Crystal record: Sn5C3Si2 (Imm2)

Sn5C3Si2 was derived from Sn5Ge3Si2 (Imm2; itself made from Ge by substitution) by replacing Ge by C.

r2SCAN: meta-GGA DFT (VASP), gave the structure
PET-MAD-S 1.6: machine-learned potential, relaxed for itself

Computing times, on virtual CPUs of a shared Intel Xeon server
Method | k-points | One run
r2SCAN (VASP) | 8×8×8 | 4.5 min on 8 CPUs
PET-MAD-S 1.6 | n/a | under 1 s on 1 CPU
One run is the wall time to compute the 10-atom cell from scratch, at fixed geometry with those k-points, plus any analysis of its bands, orbitals and charges, which differs between methods.

A machine-learned potential finds that this structure, once disturbed, distorts and gains at least 292 meV per atom. The formation energy's elemental references include diamond-cubic C. The density of states is a broadened average over interpolated bands, and can be 20% or more from the value at the Fermi level itself.

data_Sn5C3Si2
_symmetry_space_group_name_H-M 'Imm2'
_symmetry_Int_Tables_number 44
_cell_length_a 3.488
_cell_length_b 4.091
_cell_length_c 28.815
_cell_angle_alpha 90
_cell_angle_beta 90
_cell_angle_gamma 90
loop_
_atom_site_label
_atom_site_fract_x
_atom_site_fract_y
_atom_site_fract_z
Si1 0 0 0.3738
Si2 0 0 0.2188
C1 0.5 0 0.344
C2 0 0 0.8173
C3 0 0.5 0.0437
Sn1 0 0 0.0076
Sn2 0 0.5 0.4271
Sn3 0 0.5 0.2731
Sn4 0.5 0 0.1553
Sn5 0 0 0.5892

Property | r2SCAN | PET-MAD-S 1.6
Formation energy (eV/atom) | 0.953 | 0.952
Volume per atom (Å³) | 20.56 | 20.54
Density of states at E_F (states/eV per atom) | 0.26 | n/a

It has no band gap in r2SCAN, and the states at the Fermi level are mainly Sn p and C p.

At 0 K, PET-MAD-S 1.6 finds it unstable, with imaginary vibration at the zone centre (down to 641i cm⁻¹). In r2SCAN it is unstable against its elements.